Relaxed structures: Ga7AlP4As4

One point defect at a time was put into Ga7AlP4As4: As-on-P antisite (site 2 of 4); Al-on-As antisite (site 1 of 4); As vacancy (site 3 of 4). The perfect cell has 48 atoms. Its lattice was held, and the atoms relaxed.

A neutral As-on-P antisite (site 2 of 4) in Ga7AlP4As4 (R3m), 48-atom cell, relaxed in r2SCAN:
48
Lattice="0 -6.8116 0 5.899 -3.4058 0 -1.9663 1.1353 25.6961" pbc="T T T"
As 0.001 -6.811 2.359
As 3.932 -6.812 2.359
As 1.966 -3.406 2.359
Ga 0 -4.541 3.207
Ga 3.933 -4.541 3.204
Ga 1.966 -1.135 3.207
As 3.933 -4.541 5.649
As 0 -4.541 5.654
As 1.966 -1.135 5.654
Al 1.968 -5.676 6.498
Al -0.001 -2.27 6.498
Al 3.933 -2.272 6.498
P 1.97 -5.674 8.866
P -0.004 -2.268 8.866
P 3.933 -2.275 8.866
Ga 0.006 -6.808 9.625
Ga 3.933 -6.819 9.625
Ga 1.96 -3.402 9.625
As 0.009 -6.806 12.071
As 3.933 -6.822 12.071
As 1.957 -3.401 12.071
Ga 0 -4.541 12.938
Ga 3.933 -4.541 12.875
Ga 1.966 -1.135 12.938
P 0 -4.541 15.303
As 3.933 -4.541 15.303
P 1.966 -1.135 15.303
Ga 3.933 -9.027 16.087
Ga 1.919 -5.704 16.087
Ga 0.047 -2.298 16.087
P 3.933 -9.075 18.449
P 1.96 -5.68 18.449
P 0.006 -2.274 18.449
Ga 3.933 -6.809 19.201
Ga 1.968 -3.407 19.2
Ga -0.002 -0.001 19.201
As 3.933 -6.809 21.648
As 1.969 -3.407 21.648
As -0.003 -0.001 21.648
Ga 0 -4.541 22.494
Ga 3.933 -4.541 22.502
Ga 1.966 -1.135 22.494
P 0 -4.541 24.853
P 3.932 -4.541 24.858
P 1.966 -1.135 24.853
Ga 3.933 -9.081 25.607
Ga 1.966 -5.677 25.607
Ga 0 -2.271 25.607

A neutral As-on-P antisite (site 2 of 4) in Ga7AlP4As4 (R3m), 48-atom cell, relaxed in PBEsol:
48
Lattice="0 -6.7991 0 5.8882 -3.3996 0 -1.9627 1.1332 25.6349" pbc="T T T"
As 0.001 -6.798 2.349
As 3.925 -6.8 2.349
As 1.963 -3.4 2.349
Ga 0 -4.533 3.197
Ga 3.926 -4.533 3.193
Ga 1.963 -1.133 3.197
As 0 -4.533 5.638
As 3.926 -4.533 5.633
As 1.963 -1.133 5.638
Al 1.964 -5.665 6.488
Al -0.002 -2.265 6.488
Al 3.925 -2.268 6.488
P 1.967 -5.663 8.852
P -0.004 -2.264 8.852
P 3.925 -2.271 8.852
Ga 0.006 -6.795 9.602
Ga 3.925 -6.807 9.602
Ga 1.956 -3.396 9.602
As 0.01 -6.793 12.044
As 3.925 -6.811 12.044
As 1.953 -3.394 12.044
Ga 3.925 -4.533 12.847
Ga 0 -4.533 12.912
Ga 1.963 -1.133 12.912
P 0 -4.533 15.271
As 3.925 -4.533 15.271
P 1.963 -1.133 15.271
Ga 3.925 -9.008 16.05
Ga 1.913 -5.694 16.05
Ga 0.049 -2.295 16.05
P 3.926 -9.058 18.406
P 1.956 -5.67 18.406
P 0.006 -2.27 18.406
Ga 3.925 -6.796 19.151
Ga 1.965 -3.401 19.151
Ga -0.002 -0.001 19.151
As 3.926 -6.796 21.594
As 1.966 -3.401 21.594
As -0.003 -0.002 21.594
Ga 0 -4.533 22.439
Ga 3.926 -4.533 22.448
Ga 1.963 -1.133 22.439
P 0 -4.533 24.792
P 3.925 -4.533 24.798
P 1.963 -1.133 24.792
Ga 3.926 -9.064 25.54
Ga 1.962 -5.667 25.54
Ga 0 -2.267 25.54

A neutral Al-on-As antisite (site 1 of 4) in Ga7AlP4As4 (R3m), 48-atom cell, relaxed in r2SCAN:
48
Lattice="0 -6.8116 0 5.899 -3.4058 0 -1.9663 1.1353 25.6961" pbc="T T T"
Al 3.932 -6.811 2.24
As 1.966 -3.405 2.355
As 0 0 2.355
Ga 1.979 -7.939 3.287
Ga 3.932 -4.556 3.287
Ga -0.011 -4.535 3.286
As 0.011 -4.547 5.722
As 3.932 -4.526 5.722
As 1.953 -1.142 5.722
Al 3.932 -9.07 6.567
Al 1.975 -5.681 6.566
Al -0.011 -2.276 6.567
P 3.932 -9.078 8.929
P 1.969 -5.678 8.928
P -0.004 -2.272 8.929
Ga 3.932 -6.811 9.686
Ga 1.966 -3.406 9.675
Ga 0 0 9.675
As 3.932 -6.811 12.122
As 1.966 -3.406 12.114
As 0 0 12.114
Ga 0 -4.541 12.956
Ga 3.933 -4.539 12.956
Ga 1.965 -1.137 12.956
P 0 -4.541 15.306
P 3.933 -4.54 15.306
P 1.966 -1.136 15.306
Ga 1.967 -5.676 16.049
Ga 0 -2.271 16.056
Ga 3.933 -2.27 16.056
P 1.967 -5.677 18.402
P 0 -2.271 18.412
P 3.933 -2.271 18.412
Ga 0.004 -6.81 19.154
Ga 3.93 -6.81 19.154
Ga 1.967 -3.41 19.154
As 0.012 -6.805 21.591
As 3.922 -6.805 21.591
As 1.967 -3.419 21.591
Ga -0.015 -4.532 22.434
Ga 3.949 -4.532 22.433
Ga 1.967 -1.154 22.433
P -0.008 -4.537 24.782
P 3.941 -4.536 24.781
P 1.967 -1.145 24.781
Ga 1.968 -5.677 25.519
Ga 0 -2.271 25.551
Ga 3.933 -2.271 25.551

A neutral Al-on-As antisite (site 1 of 4) in Ga7AlP4As4 (R3m), 48-atom cell, relaxed in PBEsol:
48
Lattice="0 -6.7991 0 5.8882 -3.3996 0 -1.9627 1.1332 25.6349" pbc="T T T"
Al 3.926 -6.799 2.22
As 1.963 -3.4 2.346
As 0 0 2.346
Ga 1.98 -7.923 3.274
Ga 3.926 -4.552 3.274
Ga -0.017 -4.523 3.274
As 0.013 -4.54 5.705
As 3.925 -4.517 5.705
As 1.949 -1.141 5.705
Al 3.925 -9.052 6.558
Al 1.974 -5.673 6.557
Al -0.012 -2.273 6.558
P 3.925 -9.061 8.917
P 1.966 -5.668 8.916
P -0.004 -2.268 8.917
Ga 3.925 -6.799 9.666
Ga 1.962 -3.4 9.653
Ga 0 0 9.653
As 0.001 -6.799 12.089
As 3.925 -6.799 12.098
As 1.963 -3.4 12.089
Ga 0.001 -4.533 12.93
Ga 3.926 -4.531 12.93
Ga 1.961 -1.135 12.93
P -0.001 -4.532 15.275
P 3.926 -4.531 15.275
P 1.962 -1.135 15.275
Ga 1.963 -5.666 16.01
Ga 0 -2.266 16.019
Ga 3.925 -2.266 16.019
P 1.963 -5.666 18.357
P 0 -2.267 18.37
P 3.926 -2.266 18.37
Ga 0.004 -6.797 19.104
Ga 3.922 -6.797 19.104
Ga 1.963 -3.404 19.104
As 0.013 -6.792 21.536
As 3.913 -6.792 21.537
As 1.963 -3.414 21.536
Ga -0.018 -4.523 22.379
Ga 3.944 -4.522 22.379
Ga 1.963 -1.154 22.379
P -0.009 -4.528 24.721
P 3.934 -4.528 24.721
P 1.962 -1.143 24.721
Ga 1.963 -5.666 25.439
Ga 0 -2.266 25.49
Ga 3.925 -2.266 25.49

A neutral As vacancy (site 3 of 4) in Ga7AlP4As4 (R3m), 48-atom cell, spin-polarized, relaxed in r2SCAN:
47
Lattice="0 -6.8116 0 5.899 -3.4058 0 -1.9663 1.1353 25.6961" pbc="T T T"
As 3.929 -6.81 2.39
As 1.964 -3.405 2.382
As -0.002 0.001 2.382
Ga -0.001 -4.541 3.241
Ga 3.931 -4.536 3.242
Ga 1.961 -1.136 3.242
As -0.001 -4.54 5.709
As 3.928 -4.53 5.71
As 1.955 -1.137 5.71
Al 3.927 -9.067 6.57
Al 1.969 -5.678 6.562
Al -0.016 -2.273 6.57
P 1.947 -5.665 8.95
P -0.003 -2.261 8.962
P 3.923 -2.273 8.962
Ga 3.917 -6.803 9.587
Ga -0.007 -6.805 9.762
Ga 1.957 -3.403 9.762
As 0.016 -6.798 12.174
As 1.963 -3.426 12.174
Ga 2.249 -7.813 12.829
Ga 3.958 -4.853 12.829
Ga -0.291 -4.373 12.85
P 1.999 -7.937 15.224
P 3.94 -4.575 15.224
P -0.019 -4.53 15.236
Ga 1.973 -5.68 15.995
Ga 0.008 -2.272 15.999
Ga 3.938 -2.277 15.999
P 1.963 -5.675 18.381
P 0.014 -2.268 18.384
P 3.937 -2.284 18.384
Ga 0.005 -6.814 19.15
Ga 3.938 -6.814 19.127
Ga 1.971 -3.409 19.15
As 3.936 -6.813 21.603
As 1.969 -3.407 21.617
As 0.002 -0.001 21.617
Ga 1.97 -7.946 22.471
Ga 0.001 -4.541 22.472
Ga 3.934 -4.545 22.471
P 1.967 -7.946 24.849
P 0 -4.541 24.849
P 3.932 -4.542 24.849
Ga 1.966 -5.676 25.613
Ga 0 -2.27 25.609
Ga 3.933 -2.271 25.609

A neutral As vacancy (site 3 of 4) in Ga7AlP4As4 (R3m), 48-atom cell, spin-polarized, relaxed in PBEsol:
47
Lattice="0 -6.7991 0 5.8882 -3.3996 0 -1.9627 1.1332 25.6349" pbc="T T T"
As 3.923 -6.798 2.388
As 1.962 -3.399 2.376
As -0.001 0.001 2.376
Ga 0.002 -4.534 3.242
Ga 3.924 -4.527 3.243
Ga 1.957 -1.135 3.243
As 0.006 -4.536 5.706
As 3.923 -4.518 5.707
As 1.949 -1.138 5.707
Al 3.922 -9.044 6.578
Al 1.975 -5.673 6.573
Al -0.02 -2.274 6.578
P 1.955 -5.661 8.959
P -0.003 -2.262 8.966
P 3.92 -2.266 8.966
Ga -0.004 -6.795 9.744
Ga 3.918 -6.795 9.655
Ga 1.958 -3.398 9.744
As 0.006 -6.79 12.158
As 1.958 -3.41 12.158
Ga 2.267 -7.766 12.777
Ga 3.934 -4.88 12.777
Ga -0.316 -4.35 12.785
P 1.996 -7.919 15.169
P 3.93 -4.568 15.169
P -0.022 -4.52 15.173
Ga 1.966 -5.668 15.941
Ga 0.007 -2.268 15.942
Ga 3.931 -2.271 15.942
P 1.956 -5.662 18.323
P 0.015 -2.262 18.323
P 3.929 -2.281 18.323
Ga 3.93 -6.802 19.063
Ga 1.966 -3.402 19.091
Ga 0.004 -0.002 19.091
As 3.928 -6.801 21.537
As 1.964 -3.4 21.555
As 0.001 -0.001 21.555
Ga 1.967 -7.931 22.414
Ga 0 -4.533 22.414
Ga 3.926 -4.537 22.414
P 1.964 -7.931 24.787
P 0 -4.533 24.787
P 3.925 -4.535 24.787
Ga 0.001 -2.266 25.545
Ga 3.926 -2.267 25.545
Ga 1.962 -5.666 25.552
